TaNi2Al3 (P4/mmm)

TaNi2Al3 was modelled from TiNi2Al3 (P4/mmm) by replacing Ti by Ta.

Our DFT code relaxed the cell in r2SCAN, with our DFT code's soft PAW datasets, plane waves to 500 eV, Gaussian smearing of 0.1 eV. A copy was also relaxed with PBEsol (our DFT code).

Computing times, on virtual CPUs of a shared AMD EPYC server
Method | k-points | One run
r2SCAN (our DFT code) | 12×12×4 | 36 s on 1 CPU
PBEsol (our DFT code) | 12×12×4 | 28 s on 1 CPU
MS2 (VASP) | 12×12×4 | not given
HSE06 (our DFT code) | 10×10×3 | 51 s on 2 CPUs
PBEsol+DMFT (w2dynamics) | 18×18×6 | not given
One run is the wall time to compute the 6-atom cell from scratch, at fixed geometry with those k-points, plus any analysis of its bands, orbitals and charges, which differs between methods. DMFT's k-points and times are for primitive cells, which can have fewer atoms, and one run covers its bands and all the iterations of its loop.

The properties listed below are for a state with no moment on Ni. The plasma energy is the unscreened one, from the bands' slopes on the Fermi surface, which was sampled on a fine grid of its own, and not on the k-mesh. It is not the plasmon's energy, which is shifted by transitions between bands. Among metals that have been measured, Drude fits to optical data mostly come within 10% of such values for simple and noble metals. They are up to about 40% lower for transition metals and their compounds, and lower still for strongly correlated ones. The mean over directions is a root mean square. Spin-orbit coupling can matter with Ta: in tests on metals with 5d elements, it lowered the plasma energy by 5% typically and 17% at most. The resistivity is only the part that phonons cause in a perfect, ordered crystal, by the Boltzmann equation with harmonic phonons and no thermal expansion. In tests, half of 74 compounds measured 1.1 to 2 times r2SCAN's value, or 1.2 to 2.1 times PBEsol's, in part from their defects. A quarter measured more, carbides often several times as much, and a few about a third less than was computed. Spin-orbit coupling is left out, and can matter with Ta: in tests with Ta, W, Re, Ir and Pt, leaving it out put the resistivity 4 to 36% low. The mean over directions is the inverse of the mean conductivity, and is near a polycrystal's value.

data_TaNi2Al3
_symmetry_space_group_name_H-M 'P4/mmm'
_symmetry_Int_Tables_number 123
_cell_length_a 2.85
_cell_length_b 2.85
_cell_length_c 9.812
_cell_angle_alpha 90
_cell_angle_beta 90
_cell_angle_gamma 90
loop_
_atom_site_label
_atom_site_fract_x
_atom_site_fract_y
_atom_site_fract_z
Al1 0.5 0.5 0.5
Al2 0.5 0.5 0.2069
Ta1 0 0 0
Ni1 0 0 0.3518

Method | Formation energy (eV/atom) | Volume per atom (Å³) | Resistivity from phonons at 300 K (mean over directions), in μΩ cm | Drude plasma energy (mean over directions), in eV
r2SCAN | −0.560 | 13.29 | 13.5 | 4.77
PBEsol | −0.536 | 13.22 | 14.1 | 4.76

It has no band gap in r2SCAN, and the states at the Fermi level are mainly Ni d and Ta d. It has none in HSE06 either. The force field EAM has no result, as it relaxes the crystal to another structure. Dynamical mean-field theory (PBEsol+DMFT in w2dynamics; U = 8.5 eV and J = 0.93 eV on Ni d) describes the paramagnet at 600 K. Such results depend on U and J. The paramagnet is a Fermi liquid. It has a mass enhancement of 1.1 and no large unscreened d moment.

At 0 K, r2SCAN finds no imaginary vibration in a supercell of 300 atoms.